Relaxed structures: SrAgO2

In SrAgO2, one Ag atom in 8 was replaced by Mn, Cu or Au. All runs used one cell of 32 atoms, in which the atoms and the lattice relaxed.

SrAgO2 (P4/mmm), relaxed in SG4 (VASP):
{"group": "P4/mmm", "cell": {"a": 4.172, "c": 3.353}, "sites": [["Ag", "1a", 0, 0, 0], ["O", "2f", 0, 0.5, 0], ["Sr", "1d", 0.5, 0.5, 0.5]]}

SrAgO2 (P4/mmm), relaxed in rev-vdW-DF2 (CP2K):
{"group": "P4/mmm", "cell": {"a": 4.232, "c": 3.388}, "sites": [["Ag", "1a", 0, 0, 0], ["O", "2f", 0, 0.5, 0], ["Sr", "1d", 0.5, 0.5, 0.5]]}

Mn substituting for Ag in SrAgO2 (P4/mmm), 1 in 8, spin-polarized, relaxed in r2SCAN (our DFT code):
{"group": "I4/mmm", "cell": {"a": 8.379, "c": 13.411}, "sites": [["Ag", "2b", 0, 0, 0.5], ["Ag", "4c", 0, 0.5, 0], ["Ag", "4d", 0, 0.5, 0.25], ["Ag", "4e", 0, 0, 0.2477], ["Mn", "2a", 0, 0, 0], ["O", "8i", 0, 0.2264, 0], ["O", "8j", 0, 0.2451, 0.5], ["O", "16n", 0, 0.2504, 0.2493], ["Sr", "16m", 0.2496, 0.2496, 0.3749]]}

Mn substituting for Ag in SrAgO2 (P4/mmm), 1 in 8, spin-polarized, relaxed in PBEsol (our DFT code):
{"group": "I4/mmm", "cell": {"a": 8.313, "c": 13.322}, "sites": [["Ag", "2b", 0, 0, 0.5], ["Ag", "4c", 0, 0.5, 0], ["Ag", "4d", 0, 0.5, 0.25], ["Ag", "4e", 0, 0, 0.2461], ["Mn", "2a", 0, 0, 0], ["O", "8i", 0, 0.2272, 0], ["O", "8j", 0, 0.2465, 0.5], ["O", "16n", 0, 0.2502, 0.2491], ["Sr", "16m", 0.2494, 0.2494, 0.3748]]}

Mn substituting for Ag in SrAgO2 (P4/mmm), 1 in 8, spin-polarized, relaxed in HSE06 (our DFT code) (doubtful: the cells may differ in a second way, such as a distortion that only some of them made, so their differences needn't come from the stated change):
{"group": "I4/mmm", "cell": {"a": 8.384, "c": 13.466}, "sites": [["Ag", "2b", 0, 0, 0.5], ["Ag", "4c", 0, 0.5, 0], ["Ag", "4d", 0, 0.5, 0.25], ["Ag", "4e", 0, 0, 0.2485], ["Mn", "2a", 0, 0, 0], ["O", "8i", 0, 0.2246, 0], ["O", "8j", 0, 0.2385, 0.5], ["O", "16n", 0, 0.2545, 0.2494], ["Sr", "16m", 0.2498, 0.2498, 0.1243]]}

Cu substituting for Ag in SrAgO2 (P4/mmm), 1 in 8, relaxed in r2SCAN (our DFT code):
{"group": "I4/mmm", "cell": {"a": 8.338, "c": 13.461}, "sites": [["Ag", "2b", 0, 0, 0.5], ["Ag", "4c", 0, 0.5, 0], ["Ag", "4d", 0, 0.5, 0.25], ["Ag", "4e", 0, 0, 0.2528], ["Cu", "2a", 0, 0, 0], ["O", "8i", 0, 0.2298, 0], ["O", "8j", 0, 0.2487, 0.5], ["O", "16n", 0, 0.2501, 0.2502], ["Sr", "16m", 0.2467, 0.2467, 0.1243]]}

Cu substituting for Ag in SrAgO2 (P4/mmm), 1 in 8, relaxed in PBEsol (our DFT code):
{"group": "I4/mmm", "cell": {"a": 8.274, "c": 13.389}, "sites": [["Ag", "2b", 0, 0, 0.5], ["Ag", "4c", 0, 0.5, 0], ["Ag", "4d", 0, 0.5, 0.25], ["Ag", "4e", 0, 0, 0.2532], ["Cu", "2a", 0, 0, 0], ["O", "8i", 0, 0.2327, 0], ["O", "8j", 0, 0.2496, 0.5], ["O", "16n", 0, 0.25, 0.2501], ["Sr", "16m", 0.2467, 0.2467, 0.1242]]}

Au substituting for Ag in SrAgO2 (P4/mmm), 1 in 8, relaxed in r2SCAN (our DFT code):
{"group": "I4/mmm", "cell": {"a": 8.409, "c": 13.451}, "sites": [["Ag", "2b", 0, 0, 0.5], ["Ag", "4c", 0, 0.5, 0], ["Ag", "4d", 0, 0.5, 0.25], ["Ag", "4e", 0, 0, 0.2495], ["Au", "2a", 0, 0, 0], ["O", "8i", 0, 0.2413, 0], ["O", "8j", 0, 0.2461, 0.5], ["O", "16n", 0, 0.2502, 0.25], ["Sr", "16m", 0.2491, 0.2491, 0.3742]]}

Au substituting for Ag in SrAgO2 (P4/mmm), 1 in 8, relaxed in PBEsol (our DFT code):
{"group": "I4/mmm", "cell": {"a": 8.345, "c": 13.373}, "sites": [["Ag", "2b", 0, 0, 0.5], ["Ag", "4c", 0, 0.5, 0], ["Ag", "4d", 0, 0.5, 0.25], ["Ag", "4e", 0, 0, 0.2492], ["Au", "2a", 0, 0, 0], ["O", "8i", 0, 0.2431, 0], ["O", "8j", 0, 0.2476, 0.5], ["O", "16n", 0, 0.2501, 0.25], ["Sr", "16m", 0.249, 0.249, 0.3743]]}

Au substituting for Ag in SrAgO2 (P4/mmm), 1 in 8, relaxed in SG4 (VASP):
{"group": "I4/mmm", "cell": {"a": 8.356, "c": 13.416}, "sites": [["Ag", "2b", 0, 0, 0.5], ["Ag", "4c", 0, 0.5, 0], ["Ag", "4d", 0, 0.5, 0.25], ["Ag", "4e", 0, 0, 0.2492], ["Au", "2a", 0, 0, 0], ["O", "8i", 0, 0.2432, 0], ["O", "8j", 0, 0.2476, 0.5], ["O", "16n", 0, 0.2501, 0.25], ["Sr", "16m", 0.249, 0.249, 0.3743]]}

Au substituting for Ag in SrAgO2 (P4/mmm), 1 in 8, relaxed in HSE06 (our DFT code) (doubtful: the cells may differ in a second way, such as a distortion that only some of them made, so their differences needn't come from the stated change):
{"group": "I4/mmm", "cell": {"a": 8.436, "c": 13.473}, "sites": [["Ag", "2b", 0, 0, 0.5], ["Ag", "4c", 0, 0.5, 0], ["Ag", "4d", 0, 0.5, 0.25], ["Ag", "4e", 0, 0, 0.2473], ["Au", "2a", 0, 0, 0], ["O", "8i", 0, 0.236, 0], ["O", "8j", 0, 0.2375, 0.5], ["O", "16n", 0, 0.2623, 0.2501], ["Sr", "16m", 0.249, 0.249, 0.3747]]}

Au substituting for Ag in SrAgO2 (P4/mmm), 1 in 8, relaxed in rev-vdW-DF2 (CP2K):
{"group": "I4/mmm", "cell": {"a": 8.474, "c": 13.56}, "sites": [["Ag", "2b", 0, 0, 0.5], ["Ag", "4c", 0, 0.5, 0], ["Ag", "4d", 0, 0.5, 0.25], ["Ag", "4e", 0, 0, 0.2491], ["Au", "2a", 0, 0, 0], ["O", "8i", 0, 0.2427, 0], ["O", "8j", 0, 0.2477, 0.5], ["O", "16n", 0, 0.2501, 0.25], ["Sr", "16m", 0.2491, 0.2491, 0.3744]]}
